Relaxed structures: GaAl2

A uniaxial stress strained GaAl2 along [0001]. Positive strain is tensile. Indices refer to the conventional cell of the ordered crystal (P-3m1). On the cubic axes of the simpler crystal in which Al and Ga aren't told apart, [0001] is of the type <111>. The atoms and the rest of the lattice relaxed, so that the only stress is the imposed one.

GaAl2 (P-3m1), relaxed in PBE (VASP):
{"group": "P-3m1", "cell": {"a": 2.892, "c": 7.083}, "sites": [["Al", "2d", "1/3", "2/3", 0.336], ["Ga", "1a", 0, 0, 0]]}

GaAl2 (P-3m1), relaxed in r2SCAN (GPAW):
{"group": "P-3m1", "cell": {"a": 2.854, "c": 6.967}, "sites": [["Al", "2d", "1/3", "2/3", 0.3355], ["Ga", "1a", 0, 0, 0]]}

GaAl2 (P-3m1), -1.5% uniaxial strain along [0001], relaxed in PBE (VASP) (doubtful):
{"group": "P-3m1", "cell": {"a": 2.906, "c": 6.976}, "sites": [["Al", "2d", "1/3", "2/3", 0.3358], ["Ga", "1a", 0, 0, 0]]}

GaAl2 (P-3m1), -1.5% uniaxial strain along [0001], relaxed in r2SCAN (GPAW):
{"group": "P-3m1", "cell": {"a": 2.867, "c": 6.863}, "sites": [["Al", "2d", "1/3", "2/3", 0.3353], ["Ga", "1a", 0, 0, 0]]}

GaAl2 (P-3m1), +1.5% uniaxial strain along [0001], relaxed in PBE (VASP):
{"group": "P-3m1", "cell": {"a": 2.887, "c": 7.189}, "sites": [["Al", "2d", "1/3", "2/3", 0.3362], ["Ga", "1a", 0, 0, 0]]}

GaAl2 (P-3m1), +1.5% uniaxial strain along [0001], relaxed in r2SCAN (GPAW):
{"group": "P-3m1", "cell": {"a": 2.846, "c": 7.072}, "sites": [["Al", "2d", "1/3", "2/3", 0.3358], ["Ga", "1a", 0, 0, 0]]}

GaAl2 (P-3m1), +3% uniaxial strain along [0001], relaxed in PBE (VASP):
{"group": "P-3m1", "cell": {"a": 2.879, "c": 7.295}, "sites": [["Al", "2d", "1/3", "2/3", 0.3366], ["Ga", "1a", 0, 0, 0]]}

GaAl2 (P-3m1), +3% uniaxial strain along [0001], relaxed in PBEsol (GPAW):
{"group": "P-3m1", "cell": {"a": 2.852, "c": 7.235}, "sites": [["Al", "2d", "1/3", "2/3", 0.3356], ["Ga", "1a", 0, 0, 0]]}

GaAl2 (P-3m1), +3% uniaxial strain along [0001], relaxed in r2SCAN (GPAW):
{"group": "P-3m1", "cell": {"a": 2.837, "c": 7.176}, "sites": [["Al", "2d", "1/3", "2/3", 0.3361], ["Ga", "1a", 0, 0, 0]]}

GaAl2 (P-3m1), +3% uniaxial strain along [0001], other dimensions held, relaxed in PBE (VASP):
{"group": "P-3m1", "cell": {"a": 2.892, "c": 7.295}, "sites": [["Al", "2d", "1/3", "2/3", 0.3366], ["Ga", "1a", 0, 0, 0]]}

GaAl2 (P-3m1), +3% uniaxial strain along [0001], other dimensions held, relaxed in r2SCAN (GPAW):
{"group": "P-3m1", "cell": {"a": 2.854, "c": 7.176}, "sites": [["Al", "2d", "1/3", "2/3", 0.3362], ["Ga", "1a", 0, 0, 0]]}
